Crystal record: HfH2Se2 (C2/m)

The starting structure is a calculated one from the Alexandria database (agm005964782).

How was it computed?
Our DFT code relaxed the cell in HSE06, with our DFT code's soft PAW datasets, plane waves to 420 eV, Gaussian smearing of 0.02 eV. That geometry also served for mBEEF (VASP). A copy was also relaxed with r2SCAN (our DFT code) and PBEsol (our DFT code).

Computing times, on virtual CPUs of a shared AMD EPYC server
Method | k-points | One run
HSE06 (our DFT code) | 7×7×3 | 39 s on 2 CPUs
HSE06 (VASP) | 4×4×2 | not given
PBEsol (our DFT code) | 7×7×3 | 19 s on 1 CPU
r2SCAN (our DFT code) | 7×7×3 | 33 s on 1 CPU
r2SCAN+SOC (our DFT code) | 7×7×3 | 45 s on 2 CPUs
mBEEF (VASP) | 7×7×3 | not given
One run is the wall time to compute the 5-atom cell from scratch, at fixed geometry with those k-points, plus any analysis of its bands, orbitals and charges, which differs between methods. Semilocal runs correct the energies, forces and stresses of HSE06 (VASP) for a coarse k-mesh, and a single run's time leaves them out.

mBEEF is a meta-GGA that was fitted to molecules, solids and adsorption together. mBEEF typically makes a semiconductor's gap 0.5 eV too narrow.

What does the calculation predict?
Property | Method and value
Band gap (eV) | HSE06 gives 1.37, r2SCAN gives 1.01, mBEEF gives 1.05, PBEsol gives 0.40
Formation energy (eV/atom) | HSE06 gives −0.923, r2SCAN gives −0.924, PBEsol gives −0.785
Volume per atom (Å³) | HSE06 gives 25.29, r2SCAN gives 23.48, PBEsol gives 22.26
Bulk modulus (GPa) | PBEsol gives 12
Harmonic-mean hole mass (m_e) | r2SCAN gives 0.30, mBEEF gives 0.31, PBEsol gives 0.25
Shear modulus (GPa) | PBEsol gives 9
Debye temperature from elasticity (K) | PBEsol gives 155
Highest TO phonon at Γ (cm⁻¹) | PBEsol gives 4186

In HSE06 the gap is indirect; the valence edge is mainly Se p; the conduction edge is mainly Hf d. The machine-learned potential PET-MAD-S 1.6 has no result, as it relaxes the parent to another structure.

What is known of its stability?
At 0 K, PBEsol finds no imaginary vibration at the zone centre.

Where are the atoms?
The crystal is monoclinic (C2/m). Its primitive cell in fractional coordinates:
a, b, c = 3.773, 3.773, 10.259 Å; α, β, γ = 88.71°, 88.71°, 60.02°
H 0.0458 0.0458 0.5208
H 0.9542 0.9542 0.4792
Se 0.3397 0.3397 0.8482
Se 0.6603 0.6603 0.1518
Hf 0 0 0

Hf has 6 Se at 2.68 Å.